Relaxed structures: LiHfPtIn

In LiHfPtIn, every In atom was replaced by Al, Ga or Tl. Each began in the structure of LiHfPtIn, and the atoms and the lattice relaxed within its symmetry.

LiHfPtIn (F-43m), relaxed in PBEsol (VASP):
{"group": "F-43m", "cell": {"a": 6.426}, "sites": [["Hf", "4c", 0.25, 0.25, 0.25], ["In", "4d", 0.25, 0.25, 0.75], ["Li", "4a", 0, 0, 0], ["Pt", "4b", 0, 0, 0.5]]}

LiHfPtIn (F-43m), relaxed in WC (GPAW):
{"group": "F-43m", "cell": {"a": 6.448}, "sites": [["Hf", "4c", 0.25, 0.25, 0.25], ["In", "4d", 0.25, 0.25, 0.75], ["Li", "4a", 0, 0, 0], ["Pt", "4b", 0, 0, 0.5]]}

LiHfPtIn (F-43m), relaxed in LAK (VASP):
{"group": "F-43m", "cell": {"a": 6.54}, "sites": [["Hf", "4c", 0.25, 0.25, 0.25], ["In", "4d", 0.25, 0.25, 0.75], ["Li", "4a", 0, 0, 0], ["Pt", "4b", 0, 0, 0.5]]}

LiHfPtAl (F-43m), relaxed in WC (GPAW):
{"group": "F-43m", "cell": {"a": 6.283}, "sites": [["Al", "4d", 0.25, 0.25, 0.75], ["Hf", "4c", 0.25, 0.25, 0.25], ["Li", "4a", 0, 0, 0], ["Pt", "4b", 0, 0, 0.5]]}

LiHfPtAl (F-43m), relaxed in LAK (VASP):
{"group": "F-43m", "cell": {"a": 6.32}, "sites": [["Al", "4d", 0.25, 0.25, 0.75], ["Hf", "4c", 0.25, 0.25, 0.25], ["Li", "4a", 0, 0, 0], ["Pt", "4b", 0, 0, 0.5]]}

LiHfPtGa (F-43m), relaxed in WC (GPAW):
{"group": "F-43m", "cell": {"a": 6.264}, "sites": [["Ga", "4d", 0.25, 0.25, 0.75], ["Hf", "4c", 0.25, 0.25, 0.25], ["Li", "4a", 0, 0, 0], ["Pt", "4b", 0, 0, 0.5]]}

LiHfPtGa (F-43m), relaxed in LAK (VASP):
{"group": "F-43m", "cell": {"a": 6.314}, "sites": [["Ga", "4d", 0.25, 0.25, 0.75], ["Hf", "4c", 0.25, 0.25, 0.25], ["Li", "4a", 0, 0, 0], ["Pt", "4b", 0, 0, 0.5]]}

LiHfPtTl (F-43m), relaxed in PBEsol (VASP):
{"group": "F-43m", "cell": {"a": 6.474}, "sites": [["Hf", "4c", 0.25, 0.25, 0.25], ["Li", "4a", 0, 0, 0], ["Pt", "4b", 0, 0, 0.5], ["Tl", "4d", 0.25, 0.25, 0.75]]}

LiHfPtTl (F-43m), relaxed in WC (GPAW):
{"group": "F-43m", "cell": {"a": 6.496}, "sites": [["Hf", "4c", 0.25, 0.25, 0.25], ["Li", "4a", 0, 0, 0], ["Pt", "4b", 0, 0, 0.5], ["Tl", "4d", 0.25, 0.25, 0.75]]}

LiHfPtTl (F-43m), relaxed in LAK (VASP):
{"group": "F-43m", "cell": {"a": 6.593}, "sites": [["Hf", "4c", 0.25, 0.25, 0.25], ["Li", "4a", 0, 0, 0], ["Pt", "4b", 0, 0, 0.5], ["Tl", "4d", 0.25, 0.25, 0.75]]}

LiHfPtAl (F-43m), held on the lattice of LiHfPtIn, relaxed in r2SCAN (VASP):
{"group": "F-43m", "cell": {"a": 6.462}, "sites": [["Al", "4d", 0.25, 0.25, 0.75], ["Hf", "4c", 0.25, 0.25, 0.25], ["Li", "4a", 0, 0, 0], ["Pt", "4b", 0, 0, 0.5]]}

LiHfPtAl (F-43m), held on the lattice of LiHfPtIn, relaxed in PBEsol (VASP):
{"group": "F-43m", "cell": {"a": 6.426}, "sites": [["Al", "4d", 0.25, 0.25, 0.75], ["Hf", "4c", 0.25, 0.25, 0.25], ["Li", "4a", 0, 0, 0], ["Pt", "4b", 0, 0, 0.5]]}

LiHfPtAl (F-43m), held on the lattice of LiHfPtIn, relaxed in WC (GPAW):
{"group": "F-43m", "cell": {"a": 6.448}, "sites": [["Al", "4d", 0.25, 0.25, 0.75], ["Hf", "4c", 0.25, 0.25, 0.25], ["Li", "4a", 0, 0, 0], ["Pt", "4b", 0, 0, 0.5]]}

LiHfPtAl (F-43m), held on the lattice of LiHfPtIn, relaxed in LAK (VASP):
{"group": "F-43m", "cell": {"a": 6.54}, "sites": [["Al", "4d", 0.25, 0.25, 0.75], ["Hf", "4c", 0.25, 0.25, 0.25], ["Li", "4a", 0, 0, 0], ["Pt", "4b", 0, 0, 0.5]]}
